Li5Br4F (R-3m)

Li5Br4F was modelled from Na5H4F (R-3m) by replacing Na by Li, then replacing H by Br.

Method
HSE06: hybrid DFT (our DFT code), gave the structure
r2SCAN: meta-GGA DFT (our DFT code), relaxed for itself
PET-MAD-S 1.6: machine-learned potential, relaxed for itself
LAK: meta-GGA DFT (VASP), at the HSE06 geometry

Computing times, on virtual CPUs of a shared AMD EPYC server
Method | k-points | One run
HSE06 (our DFT code) | 9×9×9 | 30 s on 12 CPUs
r2SCAN (our DFT code) | 9×9×9 | 60 s on 1 CPU
LAK (VASP) | 9×9×9 | not given
DD-RSH-CAM (VASP) | 5×5×5 | not given
HSE06+BSE (VASP) | 7×7×7 | not given
PET-MAD-S 1.6 | n/a | under 1 s on 1 CPU
One run is the wall time to compute the 10-atom cell from scratch, at fixed geometry with those k-points, plus any analysis of its bands, orbitals and charges, which differs between methods. One run of DD-RSH-CAM (VASP) leaves out the run for its permittivity. The time of a method with +BSE in its name includes its semilocal bands and screening, but not the run whose gap it borrows.

A machine-learned potential finds that this structure, once disturbed, distorts and gains at least 61 meV per atom. The formation energy's elemental references include the Br2 molecule.

Properties
Property | HSE06 | r2SCAN | PET-MAD-S 1.6 | LAK
Band gap (eV) | 5.67 | 5.21 | n/a | 5.25
Formation energy (eV/atom) | −1.872 | −1.984 | −2.004 | n/a
Volume per atom (Å³) | 17.94 | 17.96 | 17.85 | n/a
Harmonic-mean electron mass (m_e) | n/a | 0.651 | n/a | 0.795
Harmonic-mean hole mass (m_e) | n/a | 1.13 | n/a | 1.16
Highest TO phonon at Γ (cm⁻¹) | 404 | 405 | 407 | n/a

In HSE06 the gap is direct. The hybrid DD-RSH-CAM in the program VASP disagrees on the band gap, giving 7.50 eV. Excitons were added by the Bethe-Salpeter equation (HSE06+BSE, in VASP), on PBEsol bands moved rigidly to the gap of HSE06. In tests, such excitons' binding energies lay up to 35% above those of published calculations. The ions are held still. In a polar crystal their screening weakens the real binding, at times severalfold if it is well under 1 eV. The equation's k-mesh and limited bands can put its refractive index 5% off, or 10% near the absorption edge. HSE06's gap is often 1 to 3 eV too narrow in a wide-gap crystal, and about 1 eV in a thin film, which puts the excitons too low by as much, and an index up to 15% too high. In HSE06+BSE, the lowest direct exciton's binding energy is 0.55 eV, the lowest bright exciton's energy is 5.12 eV and the mean refractive index at 589 nm is 1.94. The binding energy counts from the smallest direct gap, and that exciton is bright.

Stability
At 0 K, HSE06 finds it unstable, with imaginary vibration at the zone centre (down to 190i cm⁻¹).

Structure
data_Li5Br4F
_symmetry_space_group_name_H-M 'R-3m'
_symmetry_Int_Tables_number 166
_cell_length_a 3.725
_cell_length_b 3.725
_cell_length_c 44.793
_cell_angle_alpha 90
_cell_angle_beta 90
_cell_angle_gamma 120
loop_
_atom_site_label
_atom_site_fract_x
_atom_site_fract_y
_atom_site_fract_z
Br1 0 0 0.1077
Br2 0 0 0.2974
F1 0 0 0.5
Li1 0 0 0
Li2 0 0 0.1906
Li3 0 0 0.4052